Relaxed structures: Y3RuSn3Ge2

A uniaxial stress strained Y3RuSn3Ge2 along [1-100]. Positive strain is tensile. Indices refer to the conventional cell of the ordered crystal (P-62m). The atoms and the rest of the lattice relaxed, so that the only stress is the imposed one.

Y3RuSn3Ge2 (P-62m), relaxed in r2SCAN+rVV10:
{"group": "P-62m", "cell": {"a": 7.409, "c": 4.193}, "sites": [["Ge", "2d", "1/3", "2/3", 0.5], ["Ru", "1a", 0, 0, 0], ["Sn", "3g", 0, 0.241, 0.5], ["Y", "3f", 0, 0.5906, 0]]}

Y3RuSn3Ge2 (P-62m), -1.5% uniaxial strain along [1-100], relaxed in r2SCAN:
{"group": "Amm2", "cell": {"a": 4.184, "b": 12.701, "c": 7.705}, "sites": [["Ge", "4e", 0.5, 0.164, 0.491], ["Ru", "2a", 0, 0, 0.018], ["Sn", "2b", 0.5, 0, 0.774], ["Sn", "4e", 0.5, 0.1255, 0.1196], ["Y", "2a", 0, 0, 0.4043], ["Y", "4d", 0, 0.2009, 0.7913]]}

Y3RuSn3Ge2 (P-62m), -1.5% uniaxial strain along [1-100], relaxed in PBEsol:
{"group": "Amm2", "cell": {"a": 4.163, "b": 12.572, "c": 7.514}, "sites": [["Ge", "4e", 0.5, 0.1646, 0.4972], ["Ru", "2a", 0, 0, 0.0058], ["Sn", "2b", 0.5, 0, 0.7645], ["Sn", "4e", 0.5, 0.1234, 0.1211], ["Y", "2a", 0, 0, 0.407], ["Y", "4d", 0, 0.2042, 0.7931]]}

Y3RuSn3Ge2 (P-62m), -1.5% uniaxial strain along [1-100], relaxed in HSE06:
{"group": "Amm2", "cell": {"a": 4.199, "b": 12.636, "c": 7.578}, "sites": [["Ge", "4e", 0.5, 0.1644, 0.497], ["Ru", "2a", 0, 0, 0.0056], ["Sn", "2b", 0.5, 0, 0.767], ["Sn", "4e", 0.5, 0.1229, 0.1203], ["Y", "2a", 0, 0, 0.4056], ["Y", "4d", 0, 0.2037, 0.7936]]}

Y3RuSn3Ge2 (P-62m), -0.75% uniaxial strain along [1-100], relaxed in r2SCAN:
{"group": "Amm2", "cell": {"a": 4.199, "b": 12.798, "c": 7.547}, "sites": [["Ge", "4e", 0.5, 0.1654, 0.4975], ["Ru", "2a", 0, 0, 0.0046], ["Sn", "2b", 0.5, 0, 0.7645], ["Sn", "4e", 0.5, 0.1219, 0.1203], ["Y", "2a", 0, 0, 0.4071], ["Y", "4d", 0, 0.2038, 0.7941]]}

Y3RuSn3Ge2 (P-62m), -0.75% uniaxial strain along [1-100], relaxed in PBEsol:
{"group": "Amm2", "cell": {"a": 4.163, "b": 12.668, "c": 7.45}, "sites": [["Ge", "4e", 0.5, 0.1655, 0.4984], ["Ru", "2a", 0, 0, 0.0032], ["Sn", "2b", 0.5, 0, 0.7616], ["Sn", "4e", 0.5, 0.1223, 0.1211], ["Y", "2a", 0, 0, 0.4083], ["Y", "4d", 0, 0.2045, 0.794]]}

Y3RuSn3Ge2 (P-62m), -0.75% uniaxial strain along [1-100], relaxed in HSE06:
{"group": "Amm2", "cell": {"a": 4.199, "b": 12.732, "c": 7.514}, "sites": [["Ge", "4e", 0.5, 0.1653, 0.498], ["Ru", "2a", 0, 0, 0.0031], ["Sn", "2b", 0.5, 0, 0.7642], ["Sn", "4e", 0.5, 0.1218, 0.1204], ["Y", "2a", 0, 0, 0.4071], ["Y", "4d", 0, 0.2041, 0.7943]]}

Y3RuSn3Ge2 (P-62m), +0.75% uniaxial strain along [1-100], relaxed in r2SCAN:
{"group": "Amm2", "cell": {"a": 4.215, "b": 12.991, "c": 7.345}, "sites": [["Ge", "4e", 0.5, 0.1683, 0.4977], ["Ru", "2a", 0, 0, 0.0043], ["Sn", "2b", 0.5, 0, 0.2457], ["Sn", "4e", 0.5, 0.1189, 0.8798], ["Y", "2a", 0, 0, 0.5901], ["Y", "4d", 0, 0.2046, 0.2025]]}

Y3RuSn3Ge2 (P-62m), +0.75% uniaxial strain along [1-100], relaxed in PBEsol:
{"group": "Amm2", "cell": {"a": 4.172, "b": 12.86, "c": 7.289}, "sites": [["Ge", "4e", 0.5, 0.1679, 0.4983], ["Ru", "2a", 0, 0, 0.0034], ["Sn", "2b", 0.5, 0, 0.2461], ["Sn", "4e", 0.5, 0.1199, 0.879], ["Y", "2a", 0, 0, 0.5894], ["Y", "4d", 0, 0.2049, 0.2033]]}

Y3RuSn3Ge2 (P-62m), +0.75% uniaxial strain along [1-100], relaxed in HSE06:
{"group": "Amm2", "cell": {"a": 4.214, "b": 12.925, "c": 7.319}, "sites": [["Ge", "4e", 0.5, 0.168, 0.4982], ["Ru", "2a", 0, 0, 0.0027], ["Sn", "2b", 0.5, 0, 0.2449], ["Sn", "4e", 0.5, 0.1192, 0.8799], ["Y", "2a", 0, 0, 0.59], ["Y", "4d", 0, 0.2046, 0.2031]]}

Y3RuSn3Ge2 (P-62m), +1.5% uniaxial strain along [1-100], relaxed in r2SCAN:
{"group": "Amm2", "cell": {"a": 4.216, "b": 13.088, "c": 7.292}, "sites": [["Ge", "4e", 0.5, 0.1691, 0.4966], ["Ru", "2a", 0, 0, 0.0068], ["Sn", "2b", 0.5, 0, 0.2484], ["Sn", "4e", 0.5, 0.1181, 0.8797], ["Y", "2a", 0, 0, 0.5897], ["Y", "4d", 0, 0.2044, 0.2012]]}

Y3RuSn3Ge2 (P-62m), +1.5% uniaxial strain along [1-100], relaxed in PBEsol:
{"group": "Amm2", "cell": {"a": 4.174, "b": 12.955, "c": 7.236}, "sites": [["Ge", "4e", 0.5, 0.1688, 0.4971], ["Ru", "2a", 0, 0, 0.0059], ["Sn", "2b", 0.5, 0, 0.2487], ["Sn", "4e", 0.5, 0.1191, 0.879], ["Y", "2a", 0, 0, 0.5889], ["Y", "4d", 0, 0.2049, 0.2021]]}

Y3RuSn3Ge2 (P-62m), +1.5% uniaxial strain along [1-100], relaxed in r2SCAN+rVV10:
{"group": "Amm2", "cell": {"a": 4.202, "b": 13.025, "c": 7.264}, "sites": [["Ge", "4e", 0.5, 0.1689, 0.4967], ["Ru", "2a", 0, 0, 0.0065], ["Sn", "2b", 0.5, 0, 0.2483], ["Sn", "4e", 0.5, 0.1184, 0.8796], ["Y", "2a", 0, 0, 0.5891], ["Y", "4d", 0, 0.2048, 0.2018]]}

Y3RuSn3Ge2 (P-62m), +1.5% uniaxial strain along [1-100], relaxed in HSE06:
{"group": "Amm2", "cell": {"a": 4.215, "b": 13.021, "c": 7.266}, "sites": [["Ge", "4e", 0.5, 0.1689, 0.4969], ["Ru", "2a", 0, 0, 0.0049], ["Sn", "2b", 0.5, 0, 0.2476], ["Sn", "4e", 0.5, 0.1185, 0.8802], ["Y", "2a", 0, 0, 0.5895], ["Y", "4d", 0, 0.2045, 0.202]]}

Y3RuSn3Ge2 (P-62m), +1.5% uniaxial strain along [1-100], other dimensions held, relaxed in r2SCAN:
{"group": "Amm2", "cell": {"a": 4.206, "b": 13.088, "c": 7.445}, "sites": [["Ge", "4e", 0.5, 0.1678, 0.498], ["Ru", "2a", 0, 0, 0.0034], ["Sn", "2b", 0.5, 0, 0.2439], ["Sn", "4e", 0.5, 0.1188, 0.8801], ["Y", "2a", 0, 0, 0.5914], ["Y", "4d", 0, 0.204, 0.2025]]}

Y3RuSn3Ge2 (P-62m), +1.5% uniaxial strain along [1-100], other dimensions held, relaxed in PBEsol:
{"group": "Amm2", "cell": {"a": 4.167, "b": 12.955, "c": 7.369}, "sites": [["Ge", "4e", 0.5, 0.1677, 0.4985], ["Ru", "2a", 0, 0, 0.0029], ["Sn", "2b", 0.5, 0, 0.245], ["Sn", "4e", 0.5, 0.1198, 0.8792], ["Y", "2a", 0, 0, 0.5904], ["Y", "4d", 0, 0.2045, 0.2031]]}

Y3RuSn3Ge2 (P-62m), +1.5% uniaxial strain along [1-100], other dimensions held, relaxed in HSE06:
{"group": "Amm2", "cell": {"a": 4.208, "b": 13.021, "c": 7.407}, "sites": [["Ge", "4e", 0.5, 0.1679, 0.4983], ["Ru", "2a", 0, 0, 0.0025], ["Sn", "2b", 0.5, 0, 0.2437], ["Sn", "4e", 0.5, 0.119, 0.8802], ["Y", "2a", 0, 0, 0.5912], ["Y", "4d", 0, 0.2041, 0.2028]]}
